Monoclinic In6N3As2Sb from first principles

In6N3As2Sb was built from Ga6N3As2Sb (Cm; itself made from GaAs by substitution) by replacing Ga by In.

Method
We optimised the atoms and lattice with plane-wave r2SCAN in VASP, keeping the symmetry. For comparison we relaxed it with PBEsol (VASP) and the machine-learned potential PET-MAD-S 1.6.

Computing times, on virtual CPUs of a shared Intel Xeon server
Method | k-points | One run
r2SCAN (VASP) | 8×8×8 | 7.1 min on 16 CPUs
PBEsol (VASP) | 8×8×8 | 3.1 min on 16 CPUs
PET-MAD-S 1.6 | n/a | under 1 s on 1 CPU
One run is the wall time to compute the 12-atom cell from scratch, at fixed geometry with those k-points, plus any analysis of its bands, orbitals and charges, which differs between methods.

The density of states is a broadened average over interpolated bands, and can be 20% or more from the value at the Fermi level itself.

Structure
data_In6N3As2Sb
_symmetry_space_group_name_H-M 'Cm'
_symmetry_Int_Tables_number 8
_cell_length_a 13.196
_cell_length_b 3.91
_cell_length_c 11.334
_cell_angle_alpha 90
_cell_angle_beta 114.78
_cell_angle_gamma 90
loop_
_atom_site_label
_atom_site_fract_x
_atom_site_fract_y
_atom_site_fract_z
N1 0.1658 0 0.9323
N2 0.83 0 0.7905
N3 0.1718 0 0.485
In1 0.0046 0 0.9554
In2 0.313 0 0.681
In3 0.0204 0 0.5138
In4 0.66 0 0.3778
In5 0.3107 0 0.1129
In6 0.6893 0 0.8482
As1 0.4991 0 0.6473
As2 0.5082 0 0.1147
Sb1 0.8271 0 0.2912

Stability
At 0 K, PET-MAD-S 1.6 finds no imaginary vibration in a supercell of 48 atoms.

Properties
Formation energy (eV/atom): r2SCAN gives −0.029, PBEsol gives 0.087, PET-MAD-S 1.6 gives −0.031
Volume per atom (Å³): r2SCAN gives 22.13, PBEsol gives 21.84, PET-MAD-S 1.6 gives 22.03
Bulk modulus (GPa): PET-MAD-S 1.6 gives 78
Density of states within 0.4 eV of E_F (states/eV per atom): r2SCAN gives 0.09, PBEsol gives 0.11

It has no band gap in r2SCAN.